Relaxed structures: PbSe

The amount of I in PbSe was varied, by putting it in place of one Se atom in cells of 32, 16 and 8 atoms. In each cell the atoms and the lattice relaxed.

PbSe (Fm-3m), relaxed in LDA (GPAW):
{"group": "Fm-3m", "cell": {"a": 6.031}, "sites": [["Pb", "4b", 0, 0, 0.5], ["Se", "4a", 0, 0, 0]]}

PbSe (Fm-3m), relaxed in PW91 (VASP):
{"group": "Fm-3m", "cell": {"a": 6.206}, "sites": [["Pb", "4b", 0, 0, 0.5], ["Se", "4a", 0, 0, 0]]}

I substituting for Se in PbSe (Fm-3m), 6.25% I, relaxed in LDA (GPAW):
{"group": "Im-3m", "cell": {"a": 12.137}, "sites": [["I", "2a", 0, 0, 0], ["Pb", "8c", 0.25, 0.25, 0.25], ["Pb", "12d", 0, 0.25, 0.5], ["Pb", "12e", 0, 0, 0.2638], ["Se", "6b", 0, 0, 0.5], ["Se", "24h", 0, 0.2498, 0.2498]]}

I substituting for Se in PbSe (Fm-3m), 6.25% I, relaxed in PW91 (VASP):
{"group": "Im-3m", "cell": {"a": 12.49}, "sites": [["I", "2a", 0, 0, 0], ["Pb", "8c", 0.25, 0.25, 0.25], ["Pb", "12d", 0, 0.25, 0.5], ["Pb", "12e", 0, 0, 0.2644], ["Se", "6b", 0, 0, 0.5], ["Se", "24h", 0, 0.2499, 0.2499]]}

I substituting for Se in PbSe (Fm-3m), 6.25% I, relaxed in r2SCAN (VASP):
{"group": "Im-3m", "cell": {"a": 12.402}, "sites": [["I", "2a", 0, 0, 0], ["Pb", "8c", 0.25, 0.25, 0.25], ["Pb", "12d", 0, 0.25, 0.5], ["Pb", "12e", 0, 0, 0.2647], ["Se", "6b", 0, 0, 0.5], ["Se", "24h", 0, 0.2499, 0.2499]]}

I substituting for Se in PbSe (Fm-3m), 12.5% I, relaxed in LDA (GPAW):
{"group": "Fm-3m", "cell": {"a": 12.214}, "sites": [["I", "4a", 0, 0, 0], ["Pb", "8c", 0.25, 0.25, 0.25], ["Pb", "24e", 0, 0, 0.2609], ["Se", "4b", 0, 0, 0.5], ["Se", "24d", 0, 0.25, 0.25]]}

I substituting for Se in PbSe (Fm-3m), 12.5% I, relaxed in PW91 (VASP):
{"group": "Fm-3m", "cell": {"a": 12.571}, "sites": [["I", "4a", 0, 0, 0], ["Pb", "8c", 0.25, 0.25, 0.25], ["Pb", "24e", 0, 0, 0.2611], ["Se", "4b", 0, 0, 0.5], ["Se", "24d", 0, 0.25, 0.25]]}

I substituting for Se in PbSe (Fm-3m), 12.5% I, relaxed in r2SCAN (VASP):
{"group": "Fm-3m", "cell": {"a": 12.482}, "sites": [["I", "4a", 0, 0, 0], ["Pb", "8c", 0.25, 0.25, 0.25], ["Pb", "24e", 0, 0, 0.2612], ["Se", "4b", 0, 0, 0.5], ["Se", "24d", 0, 0.25, 0.25]]}

I substituting for Se in PbSe (Fm-3m), 25% I, relaxed in LDA (GPAW):
8
Lattice="-4.5101 0.2087 -4.2151 -4.513 0.2086 4.218 -0.2951 6.1697 -0.0001" pbc="T T T"
Pb -4.861 3.03 -2.118
I -4.384 6.083 -2.121
Pb -6.681 0.458 -0.3
Se -2.418 3.196 -0.004
Se -6.929 3.406 -0.02
Pb -2.17 0.248 0.277
Se -4.519 0.227 2.095
Pb -4.827 3.413 2.098
